Relaxed structures: Pt5Al

Films of Pt5Al with (010) faces were cut to different thicknesses. Each has the bulk's composition, and bare surfaces. The in-plane lattice was held at the bulk's, and all atoms relaxed.

Pt5Al (Cmmm), relaxed in BEEF-vdW (VASP):
{"group": "Cmmm", "cell": {"a": 3.95, "b": 11.839, "c": 3.98}, "sites": [["Al", "2c", 0, 0.5, 0.5], ["Pt", "2a", 0, 0, 0], ["Pt", "4i", 0, 0.3347, 0], ["Pt", "4j", 0, 0.1584, 0.5]]}

Pt5Al (Cmmm), relaxed in r2SCAN+SOC (our DFT code):
{"group": "Cmmm", "cell": {"a": 3.891, "b": 11.715, "c": 3.926}, "sites": [["Al", "2c", 0, 0.5, 0.5], ["Pt", "2a", 0, 0, 0], ["Pt", "4i", 0, 0.3343, 0], ["Pt", "4j", 0, 0.1587, 0.5]]}

The (010) surface of Pt5Al (Cmmm), 5.8 Å film, relaxed in r2SCAN (our DFT code):
6
Lattice="3.9257 0 0 0 3.8955 0 0 0 16.8738" pbc="T T F"
Pt 0 0 6.607
Pt 1.963 1.948 6.614
Al 1.963 0 8.437
Pt 0 1.948 8.437
Pt 0 0 10.267
Pt 1.963 1.948 10.26

The (010) surface of Pt5Al (Cmmm), 5.8 Å film, relaxed in PBEsol (our DFT code):
6
Lattice="3.9055 0 0 0 3.8789 0 0 0 16.8738" pbc="T T F"
Pt 0 0 6.61
Pt 1.953 1.939 6.617
Al 1.953 0 8.437
Pt 0 1.939 8.437
Pt 0 0 10.263
Pt 1.953 1.939 10.257

The (010) surface of Pt5Al (Cmmm), 5.8 Å film, relaxed in BEEF-vdW (VASP):
6
Lattice="3.9807 0 0 0 3.9502 0 0 0 16.8738" pbc="T T F"
Pt 0 0 6.582
Pt 1.99 1.975 6.589
Al 1.99 0 8.437
Pt 0 1.975 8.437
Pt 0 0 10.292
Pt 1.99 1.975 10.285

The (010) surface of Pt5Al (Cmmm), 5.8 Å film, relaxed in r2SCAN+SOC (our DFT code):
6
Lattice="3.9261 0 0 0 3.8912 0 0 0 16.8738" pbc="T T F"
Pt 0 0 6.613
Pt 1.963 1.946 6.621
Al 1.963 0 8.437
Pt 0 1.946 8.437
Pt 0 0 10.261
Pt 1.963 1.946 10.253

The (010) surface of Pt5Al (Cmmm), 11.7 Å film, relaxed in r2SCAN (our DFT code):
12
Lattice="3.9257 0 0 0 3.8955 0 0 0 22.7054" pbc="T T F"
Pt 0 0 6.575
Pt 1.963 1.948 6.615
Al 1.963 0 8.375
Pt 0 1.948 8.434
Pt 1.963 1.948 10.277
Pt 0 0 10.368
Pt 0 1.948 12.338
Pt 1.963 0 12.429
Pt 0 0 14.271
Al 1.963 1.948 14.33
Pt 1.963 0 16.09
Pt 0 1.948 16.131

The (010) surface of Pt5Al (Cmmm), 11.7 Å film, relaxed in PBEsol (our DFT code):
12
Lattice="3.9055 0 0 0 3.8789 0 0 0 22.7054" pbc="T T F"
Pt 0 0 6.592
Pt 1.953 1.939 6.631
Al 1.953 0 8.394
Pt 0 1.939 8.446
Pt 1.953 1.939 10.292
Pt 0 0 10.375
Pt 0 1.939 12.331
Pt 1.953 0 12.413
Pt 0 0 14.259
Al 1.953 1.939 14.311
Pt 1.953 0 16.075
Pt 0 1.939 16.113

The (010) surface of Pt5Al (Cmmm), 11.7 Å film, relaxed in BEEF-vdW (VASP):
12
Lattice="3.9807 0 0 0 3.9502 0 0 0 22.7054" pbc="T T F"
Pt 0 0 6.516
Pt 1.99 1.975 6.559
Al 1.99 0 8.348
Pt 0 1.975 8.404
Pt 1.99 1.975 10.267
Pt 0 0 10.352
Pt 1.99 0 12.438
Pt 0 1.975 12.353
Pt 0 0 14.302
Al 1.99 1.975 14.358
Pt 1.99 0 16.147
Pt 0 1.975 16.19

The (010) surface of Pt5Al (Cmmm), 11.7 Å film, relaxed in r2SCAN+SOC (our DFT code):
12
Lattice="3.9261 0 0 0 3.8912 0 0 0 22.7054" pbc="T T F"
Pt 0 0 6.581
Pt 1.963 1.946 6.618
Al 1.963 0 8.379
Pt 0 1.946 8.435
Pt 1.963 1.946 10.283
Pt 0 0 10.367
Pt 0 1.946 12.339
Pt 1.963 0 12.422
Pt 0 0 14.27
Al 1.963 1.946 14.326
Pt 1.963 0 16.088
Pt 0 1.946 16.125

The (010) surface of Pt5Al (Cmmm), 17.5 Å film, relaxed in r2SCAN (our DFT code):
18
Lattice="3.9257 0 0 0 3.8955 0 0 0 28.537" pbc="T T F"
Pt 0 0 6.562
Pt 1.963 1.948 6.597
Al 1.963 0 8.359
Pt 0 1.948 8.418
Pt 0 0 10.342
Pt 1.963 1.948 10.264
Pt 0 1.948 12.315
Pt 1.963 0 12.41
Pt 0 0 14.269
Al 1.963 1.948 14.269
Pt 1.963 0 16.127
Pt 0 1.948 16.222
Pt 0 0 18.195
Pt 1.963 1.948 18.273
Pt 0 1.948 20.119
Al 1.963 0 20.178
Pt 1.963 1.948 21.94
Pt 0 0 21.975

The (010) surface of Pt5Al (Cmmm), 17.5 Å film, relaxed in PBEsol (our DFT code):
18
Lattice="3.9055 0 0 0 3.8789 0 0 0 28.537" pbc="T T F"
Pt 0 0 6.593
Pt 1.953 1.939 6.626
Al 1.953 0 8.39
Pt 0 1.939 8.443
Pt 1.953 1.939 10.292
Pt 0 0 10.362
Pt 0 1.939 12.322
Pt 1.953 0 12.406
Pt 0 0 14.269
Al 1.953 1.939 14.269
Pt 1.953 0 16.131
Pt 0 1.939 16.215
Pt 0 0 18.175
Pt 1.953 1.939 18.245
Al 1.953 0 20.147
Pt 0 1.939 20.094
Pt 0 0 21.944
Pt 1.953 1.939 21.911

The (010) surface of Pt5Al (Cmmm), 17.5 Å film, relaxed in BEEF-vdW (VASP):
18
Lattice="3.9807 0 0 0 3.9502 0 0 0 28.537" pbc="T T F"
Pt 0 0 6.469
Pt 1.99 1.975 6.507
Al 1.99 0 8.298
Pt 0 1.975 8.354
Pt 1.99 1.975 10.222
Pt 0 0 10.293
Pt 0 1.975 12.3
Pt 1.99 0 12.389
Pt 0 0 14.269
Al 1.99 1.975 14.269
Pt 1.99 0 16.148
Pt 0 1.975 16.237
Pt 0 0 18.244
Pt 1.99 1.975 18.315
Al 1.99 0 20.239
Pt 0 1.975 20.183
Pt 1.99 1.975 22.03
Pt 0 0 22.068

The (010) surface of Pt5Al (Cmmm), 17.5 Å film, relaxed in r2SCAN+SOC (our DFT code):
18
Lattice="3.9261 0 0 0 3.8912 0 0 0 28.537" pbc="T T F"
Pt 0 0 6.569
Pt 1.963 1.946 6.601
Al 1.963 0 8.363
Pt 0 1.946 8.42
Pt 0 0 10.343
Pt 1.963 1.946 10.27
Pt 0 1.946 12.317
Pt 1.963 0 12.406
Pt 0 0 14.269
Al 1.963 1.946 14.269
Pt 1.963 0 16.131
Pt 0 1.946 16.22
Pt 0 0 18.194
Pt 1.963 1.946 18.267
Pt 0 1.946 20.117
Al 1.963 0 20.174
Pt 1.963 1.946 21.936
Pt 0 0 21.968
